Relaxed structures: In8P3As5

One point defect at a time was put into In8P3As5: P vacancy (site 2 of 3); P-on-In antisite (site 2 of 8); In vacancy (site 5 of 8). The perfect cell has 48 atoms. Its lattice was held, and the atoms relaxed.

A neutral P vacancy (site 2 of 3) in In8P3As5 (R3m), 48-atom cell, spin-polarized, relaxed in r2SCAN:
47
Lattice="6.3975 -3.6936 0 0 7.3871 0 -2.1325 1.2312 27.8753" pbc="T T T"
As 6.361 -3.671 0.069
As 4.222 0.025 0.091
As 2.095 3.714 0.069
In -0.039 2.485 1.006
In 4.228 2.496 1.013
In 2.085 6.171 1.013
As -0.045 2.488 3.66
As 4.209 2.535 3.667
As 2.042 6.168 3.667
In 4.201 -2.375 4.618
In 2.104 1.248 4.565
In -0.107 4.937 4.618
P 2.07 1.267 7.13
P 4.166 -2.333 7.196
P -0.161 4.946 7.196
In -0.09 0.067 7.877
In 2.029 3.738 7.877
In 4.1 0.095 8.313
P 2.211 3.697 10.422
P 0.036 7.317 10.422
In 2.394 -1.136 10.972
In 4.313 2.189 10.972
In 0.367 2.251 11.362
As 2.218 -1.233 13.69
As 4.309 2.389 13.69
As 0.044 2.437 13.924
In 4.265 4.848 14.685
In 0.066 4.963 14.685
In 2.238 1.17 14.755
P 2.169 1.21 17.317
P 0.042 4.917 17.27
P 4.293 4.892 17.27
In 4.31 -0.026 18.103
In 2.163 3.683 18.122
In 0.025 7.366 18.122
As 0.008 -0.005 20.779
As 4.282 -0.01 20.766
As 2.141 3.689 20.779
In 2.144 -1.232 21.705
In 0.009 2.457 21.713
In 4.272 2.453 21.705
As 2.119 -1.219 24.361
As -0.012 2.469 24.366
As 4.248 2.468 24.361
In 2.116 1.241 25.307
In -0.015 4.935 25.291
In 4.248 4.933 25.291

A neutral P vacancy (site 2 of 3) in In8P3As5 (R3m), 48-atom cell, spin-polarized, relaxed in PBEsol:
47
Lattice="6.3729 -3.6794 0 0 7.3588 0 -2.1243 1.2265 27.7508" pbc="T T T"
As 6.348 -3.664 0.073
As 4.217 0.018 0.097
As 2.099 3.693 0.073
In -0.025 2.467 1.009
In 4.224 2.48 1.017
In 2.089 6.141 1.017
As -0.021 2.465 3.654
As 4.21 2.516 3.663
As 2.051 6.134 3.663
In 4.205 -2.375 4.607
In 2.119 1.23 4.569
In -0.089 4.904 4.607
P 2.095 1.243 7.125
P 4.181 -2.345 7.172
P -0.127 4.911 7.172
In -0.063 0.045 7.864
In 2.054 3.711 7.864
In 4.137 0.065 8.266
P 2.203 3.685 10.397
P 0.034 7.288 10.397
In 2.383 -1.117 10.944
In 4.283 2.174 10.944
In 0.176 2.351 11.203
As 2.189 -1.224 13.634
As 4.279 2.396 13.634
As 0.023 2.439 13.808
In 0.043 4.934 14.618
In 4.246 4.854 14.618
In 2.199 1.183 14.662
P 2.144 1.215 17.22
P 0.031 4.904 17.19
P 4.266 4.879 17.19
In 4.278 -0.017 18.004
In 2.143 3.673 18.03
In 0.015 7.346 18.03
As 0.003 -0.002 20.679
As 4.259 -0.006 20.662
As 2.128 3.678 20.679
In 2.131 -1.224 21.603
In 4.25 2.446 21.603
In 0.004 2.451 21.609
As 2.115 -1.216 24.251
As -0.009 2.458 24.255
As 4.235 2.456 24.251
In 2.111 1.234 25.197
In -0.011 4.914 25.179
In 4.236 4.911 25.179

A neutral P-on-In antisite (site 2 of 8) in In8P3As5 (R3m), 48-atom cell, spin-polarized, relaxed in r2SCAN:
48
Lattice="6.3975 -3.6936 0 0 7.3871 0 -2.1325 1.2312 27.8753" pbc="T T T"
As 0.016 -0.009 0.066
As 4.265 0.019 0.068
As 2.116 3.684 0.068
In 2.156 -1.245 0.976
In -0.024 2.448 0.977
In 4.265 2.491 0.977
As 2.209 -1.275 3.639
As -0.076 2.416 3.641
As 4.267 2.552 3.641
P 4.265 -2.463 4.534
In 2.134 1.23 4.522
In 0.001 4.924 4.522
P 4.266 -2.463 6.938
P 2.133 1.231 7.069
P 0.001 4.924 7.069
In -0.008 0.004 7.847
In 4.266 -0.01 7.847
In 2.141 3.698 7.847
P -0.009 0.005 10.409
P 4.265 -0.01 10.409
P 2.141 3.699 10.409
In 2.127 -1.228 11.228
In 0.004 2.465 11.227
In 4.265 2.457 11.227
As 2.13 -1.23 13.87
As 0.002 2.464 13.869
As 4.265 2.46 13.869
In 4.265 -2.462 14.784
In 2.132 1.232 14.791
In -0.001 4.925 14.791
P 4.265 -2.462 17.349
P 2.132 1.232 17.354
P -0.001 4.925 17.354
In -0.001 0 18.164
In 4.264 -0.001 18.164
In 2.133 3.695 18.164
As 0.001 0 20.813
As 4.265 -0.001 20.813
As 2.133 3.694 20.813
In 2.133 -1.231 21.73
In 0.001 2.462 21.725
In 4.265 2.462 21.725
As 2.132 -1.231 24.381
As 0 2.463 24.373
As 4.265 2.462 24.373
In 4.267 -2.464 25.287
In 2.132 1.234 25.288
In -0.003 4.923 25.288

A neutral P-on-In antisite (site 2 of 8) in In8P3As5 (R3m), 48-atom cell, spin-polarized, relaxed in PBEsol:
48
Lattice="6.3729 -3.6794 0 0 7.3588 0 -2.1243 1.2265 27.7508" pbc="T T T"
As 0.022 -0.013 0.069
As 4.249 0.023 0.07
As 2.105 3.667 0.07
In 2.153 -1.243 0.977
In -0.027 2.436 0.977
In 4.25 2.485 0.977
As 2.214 -1.278 3.631
As -0.088 2.4 3.632
As 4.251 2.556 3.632
P 4.25 -2.453 4.522
In 2.126 1.226 4.509
In 0.002 4.905 4.509
P 4.248 -2.453 6.907
P 2.124 1.227 7.044
P -0.001 4.906 7.044
In -0.011 0.006 7.811
In 4.248 -0.011 7.812
In 2.134 3.686 7.812
P -0.011 0.006 10.363
P 4.247 -0.01 10.363
P 2.133 3.686 10.363
In 2.118 -1.223 11.172
In 4.247 2.448 11.172
In 0.004 2.457 11.172
As 2.121 -1.224 13.805
As 0.001 2.455 13.804
As 4.248 2.451 13.804
In 4.248 -2.452 14.716
In 2.123 1.227 14.724
In -0.001 4.906 14.724
P 4.248 -2.453 17.27
P 2.123 1.227 17.275
P -0.001 4.906 17.275
In -0.001 0.001 18.076
In 4.247 -0.001 18.076
In 2.125 3.681 18.076
As 0.001 -0.001 20.715
As 4.249 -0.001 20.715
As 2.126 3.68 20.715
In 2.125 -1.227 21.631
In 0.001 2.453 21.624
In 4.25 2.452 21.624
As 2.124 -1.226 24.272
As 0 2.453 24.262
As 4.249 2.453 24.262
In 4.252 -2.455 25.175
In 2.125 1.23 25.176
In -0.003 4.904 25.176

A neutral In vacancy (site 5 of 8) in In8P3As5 (R3m), 48-atom cell, spin-polarized, relaxed in r2SCAN:
47
Lattice="6.3975 -3.6936 0 0 7.3871 0 -2.1325 1.2312 27.8753" pbc="T T T"
As 0.001 -0.001 0.025
As 4.265 0.001 0.028
As 2.132 3.693 0.028
In 2.134 -1.232 0.961
In 0 2.461 0.961
In 4.266 2.464 0.961
As 2.134 -1.232 3.604
As -0.001 2.461 3.604
As 4.265 2.464 3.604
In 2.133 1.231 4.539
In 0.001 4.924 4.539
In 4.266 -2.463 4.55
P 4.265 -2.463 7.111
P 2.133 1.23 7.095
P 0.001 4.924 7.095
In 0.007 -0.004 7.937
In 4.267 0.006 7.938
In 2.128 3.689 7.938
P 0.01 -0.006 10.495
P 4.267 0.011 10.495
P 2.124 3.686 10.495
In 2.151 -1.242 11.345
In -0.014 2.452 11.355
In 4.267 2.479 11.355
As 2.332 -1.346 13.984
As -0.216 2.337 13.992
As 4.266 2.712 13.992
In 2.139 1.234 14.697
In 0 4.918 14.697
P 4.262 -2.461 17.326
P 2.13 1.233 17.292
P -0.003 4.926 17.292
In 0.004 -0.002 18.064
In 4.263 0.008 18.067
In 2.125 3.691 18.067
As -0.005 0.003 20.746
As 4.264 -0.005 20.748
As 2.137 3.697 20.748
In 2.131 -1.231 21.665
In 0.001 2.462 21.665
In 4.265 2.462 21.665
As 2.131 -1.23 24.324
As 0.002 2.463 24.323
As 4.265 2.461 24.323
In 4.266 -2.463 25.249
In 2.133 1.231 25.253
In 0 4.924 25.253

A neutral In vacancy (site 5 of 8) in In8P3As5 (R3m), 48-atom cell, spin-polarized, relaxed in PBEsol (doubtful):
47
Lattice="6.3729 -3.6794 0 0 7.3588 0 -2.1243 1.2265 27.7508" pbc="T T T"
As 0.002 -0.001 0.02
As 4.249 0.001 0.026
As 2.123 3.679 0.026
In 2.125 -1.227 0.97
In -0.001 2.45 0.97
In 4.25 2.455 0.97
As 2.127 -1.228 3.611
As -0.003 2.451 3.611
As 4.249 2.456 3.611
In 4.249 -2.453 4.572
In 2.124 1.226 4.554
In 0 4.906 4.554
P 4.247 -2.452 7.129
P 2.123 1.227 7.105
P -0.001 4.907 7.105
In 0.007 -0.004 7.953
In 4.248 0.01 7.954
In 2.116 3.675 7.954
P 0.013 -0.007 10.505
P 4.246 0.02 10.505
P 2.106 3.672 10.505
In 2.143 -1.237 11.366
In -0.024 2.442 11.365
In 4.246 2.479 11.365
As 2.445 -1.412 13.999
As -0.321 2.271 14.001
As 4.246 2.822 14.001
In 2.122 1.225 14.615
In 0 4.909 14.615
P 4.253 -2.455 16.946
P 2.126 1.225 17.209
P 0.002 4.905 17.209
In 4.251 -0.069 17.896
In -0.056 0.032 17.9
In 2.185 3.712 17.896
As -0.006 0.004 20.593
As 4.249 -0.01 20.591
As 2.133 3.684 20.591
In 2.125 -1.227 21.521
In 0.002 2.453 21.52
In 4.249 2.451 21.52
As 2.122 -1.225 24.184
As 4.249 2.449 24.182
As 0.003 2.455 24.182
In 4.25 -2.454 25.118
In 2.125 1.226 25.127
In 0 4.905 25.127
